Trigonal BeGa2Ti3 from first principles

This crystal was modelled from BeNi (Pm-3m) by replacing Ni by Ti, then replacing 66.7% of the Be by Ga in an ordered pattern.

Method
Structure relaxed by r2SCAN in the program VASP. Also run on that structure: PBE (Quantum ESPRESSO). Relaxed separately: PBEsol (GPAW) and the machine-learned potential MACE-MPA-0.

Computing times, on virtual CPUs of a shared server
Method | k-points | One run
r2SCAN (VASP) | 11×11×8 | not given
r2SCAN (GPAW) | 11×11×8 | 3.7 min on 8 CPUs
PBEsol (GPAW) | 11×11×8 | 4.4 min on 2 CPUs
PBE (Quantum ESPRESSO) | 11×11×8 | not given
MACE-MPA-0 | n/a | under 1 s on 1 CPU
One run is the wall time to compute the 6-atom cell from scratch, at fixed geometry with those k-points, plus any analysis of its bands, orbitals and charges, which differs between methods.

A machine-learned potential finds that this structure, once disturbed, distorts and gains at least 96 meV per atom. The density of states is a broadened average over interpolated bands, and can be 20% or more from the value at the Fermi level itself.

Structure
The crystal is trigonal (P-3m1). Its primitive cell in POSCAR format:
BeGa2Ti3
1.0
3.0826 0 3.0826
0 3.0826 3.0826
-3.0943 -3.0943 3.0943
Ga Be Ti
2 1 3
Direct
0 0 0.0083
0.6667 0.6667 0.6583
0.3333 0.3333 0.3333
0.3333 0.3333 0.8333
0.6667 0.6667 0.1693
0 0 0.4973

Properties
Method | Formation energy (eV/atom) | Volume per atom (Å³) | Density of states within 0.4 eV of E_F (states/eV per atom)
r2SCAN | −0.295 | 14.70 | 0.81
PBEsol | −0.285 | 14.42 | 0.92
MACE-MPA-0 | −0.269 | 14.74 | n/a
PBE | n/a | n/a | 0.94

It has no band gap in r2SCAN, and the states at the Fermi level are mainly Ti d.

Stability
At 0 K, MACE-MPA-0 finds it unstable against strain.